Monoclinic CuBi3O6 from first principles

The starting structure is a calculated one, made by putting other elements into a structure from the Materials Project or the Crystallography Open Database and relaxing it with the learned potential PET-OMat.

How was it computed?
We optimised the atoms and lattice with plane-wave HSE06, keeping the symmetry. For comparison we relaxed it with r2SCAN and the machine-learned potential MACE-MPA-0+D3(BJ).

Computing times, on virtual CPUs of a shared AMD EPYC server
Method | k-points | One run
HSE06 | 6×4×4 | 92 s on 2 CPUs
r2SCAN | 6×4×4 | 51 s on 1 CPU
r2SCAN+D4 | 6×4×4 | 22 s on 1 CPU
HSEsol | 4×3×3 | 70 s on 1 CPU
MACE-MPA-0+D3(BJ) | n/a | under 1 s on 1 CPU
One run is the wall time to compute the 10-atom cell from scratch, at fixed geometry with those k-points, plus any analysis of its bands, orbitals and charges, which differs between methods. Semilocal runs correct the energies, forces and stresses of HSEsol for a coarse k-mesh, and a single run's time leaves them out.

Spin-orbit coupling is left out of the properties listed below, though the crystal holds Bi.

Where are the atoms?
The crystal is monoclinic (P2/m). Its primitive cell in fractional coordinates:
a, b, c = 4.007, 5.546, 6.739 Å; α, β, γ = 90°, 102.09°, 90°
O 0.0684 0.2322 0.3195
O 0.9316 0.7678 0.6805
O 0.0684 0.7678 0.3195
O 0.9316 0.2322 0.6805
O 0.5 0.735 0
O 0.5 0.265 0
Cu 0 0 0.5
Bi 0 0 0
Bi 0.3708 0.5 0.7282
Bi 0.6292 0.5 0.2718

Cu has 4 O at 1.83 Å.

What is known of its stability?
At 0 K, PBEsol in a DFT program finds no imaginary vibration at the zone centre, though MACE-MPA-0+D3(BJ) finds a vibration that is very soft or unstable.

What does the calculation predict?
Property | HSE06 | r2SCAN | MACE-MPA-0+D3(BJ)
Band gap (eV) | 1.44 | 0.73 | n/a
Formation energy (eV/atom) | −0.884 | −1.088 | −1.258
Volume per atom (Å³) | 14.64 | 14.60 | 14.70
Bulk modulus (GPa) | n/a | n/a | 98
Shear modulus (GPa) | n/a | n/a | 31
Debye temperature from elasticity (K) | n/a | n/a | 256